Relaxed structures: RbYbO2

In RbYbO2, every Rb atom was replaced by Na, K, Cs or Tl. Each began in the structure of RbYbO2, and the atoms and the lattice relaxed within its symmetry.

RbYbO2 (R-3m), relaxed in HSE06 (VASP):
{"group": "R-3m", "cell": {"a": 3.4, "c": 19.44}, "sites": [["O", "6c", 0, 0, 0.224], ["Rb", "3a", 0, 0, 0], ["Yb", "3b", 0, 0, 0.5]]}

RbYbO2 (R-3m), relaxed in PBEsol (VASP):
{"group": "R-3m", "cell": {"a": 3.385, "c": 19.274}, "sites": [["O", "6c", 0, 0, 0.2245], ["Rb", "3a", 0, 0, 0], ["Yb", "3b", 0, 0, 0.5]]}

RbYbO2 (R-3m), relaxed in r2SCAN (VASP):
{"group": "R-3m", "cell": {"a": 3.398, "c": 19.451}, "sites": [["O", "6c", 0, 0, 0.2241], ["Rb", "3a", 0, 0, 0], ["Yb", "3b", 0, 0, 0.5]]}

NaYbO2 (R-3m), relaxed in HSE06 (VASP):
{"group": "R-3m", "cell": {"a": 3.316, "c": 16.484}, "sites": [["Na", "3a", 0, 0, 0], ["O", "6c", 0, 0, 0.2359], ["Yb", "3b", 0, 0, 0.5]]}

NaYbO2 (R-3m), relaxed in PBEsol (VASP):
{"group": "R-3m", "cell": {"a": 3.309, "c": 16.436}, "sites": [["Na", "3a", 0, 0, 0], ["O", "6c", 0, 0, 0.2361], ["Yb", "3b", 0, 0, 0.5]]}

NaYbO2 (R-3m), relaxed in r2SCAN (VASP):
{"group": "R-3m", "cell": {"a": 3.316, "c": 16.366}, "sites": [["Na", "3a", 0, 0, 0], ["O", "6c", 0, 0, 0.2367], ["Yb", "3b", 0, 0, 0.5]]}

KYbO2 (R-3m), relaxed in HSE06 (VASP):
{"group": "R-3m", "cell": {"a": 3.372, "c": 18.554}, "sites": [["K", "3a", 0, 0, 0], ["O", "6c", 0, 0, 0.2272], ["Yb", "3b", 0, 0, 0.5]]}

KYbO2 (R-3m), relaxed in PBEsol (VASP):
{"group": "R-3m", "cell": {"a": 3.359, "c": 18.403}, "sites": [["K", "3a", 0, 0, 0], ["O", "6c", 0, 0, 0.2278], ["Yb", "3b", 0, 0, 0.5]]}

KYbO2 (R-3m), relaxed in r2SCAN (VASP):
{"group": "R-3m", "cell": {"a": 3.37, "c": 18.521}, "sites": [["K", "3a", 0, 0, 0], ["O", "6c", 0, 0, 0.2276], ["Yb", "3b", 0, 0, 0.5]]}

CsYbO2 (R-3m), relaxed in PBEsol (VASP):
{"group": "R-3m", "cell": {"a": 3.435, "c": 20.221}, "sites": [["Cs", "3a", 0, 0, 0], ["O", "6c", 0, 0, 0.2207], ["Yb", "3b", 0, 0, 0.5]]}

CsYbO2 (R-3m), relaxed in r2SCAN (VASP):
{"group": "R-3m", "cell": {"a": 3.459, "c": 20.446}, "sites": [["Cs", "3a", 0, 0, 0], ["O", "6c", 0, 0, 0.2202], ["Yb", "3b", 0, 0, 0.5]]}

TlYbO2 (R-3m), unstable to distortion according to a learned potential, relaxed in PBEsol (VASP):
{"group": "R-3m", "cell": {"a": 3.376, "c": 19.142}, "sites": [["O", "6c", 0, 0, 0.2234], ["Tl", "3a", 0, 0, 0], ["Yb", "3b", 0, 0, 0.5]]}

TlYbO2 (R-3m), unstable to distortion according to a learned potential, relaxed in r2SCAN (VASP):
{"group": "R-3m", "cell": {"a": 3.393, "c": 19.33}, "sites": [["O", "6c", 0, 0, 0.2231], ["Tl", "3a", 0, 0, 0], ["Yb", "3b", 0, 0, 0.5]]}

KYbO2 (R-3m), held on the lattice of RbYbO2, relaxed in HSE06 (VASP):
{"group": "R-3m", "cell": {"a": 3.4, "c": 19.44}, "sites": [["K", "3a", 0, 0, 0], ["O", "6c", 0, 0, 0.2253], ["Yb", "3b", 0, 0, 0.5]]}

KYbO2 (R-3m), held on the lattice of RbYbO2, relaxed in PBEsol (VASP):
{"group": "R-3m", "cell": {"a": 3.385, "c": 19.274}, "sites": [["K", "3a", 0, 0, 0], ["O", "6c", 0, 0, 0.2258], ["Yb", "3b", 0, 0, 0.5]]}

KYbO2 (R-3m), held on the lattice of RbYbO2, relaxed in r2SCAN (VASP):
{"group": "R-3m", "cell": {"a": 3.398, "c": 19.451}, "sites": [["K", "3a", 0, 0, 0], ["O", "6c", 0, 0, 0.2255], ["Yb", "3b", 0, 0, 0.5]]}
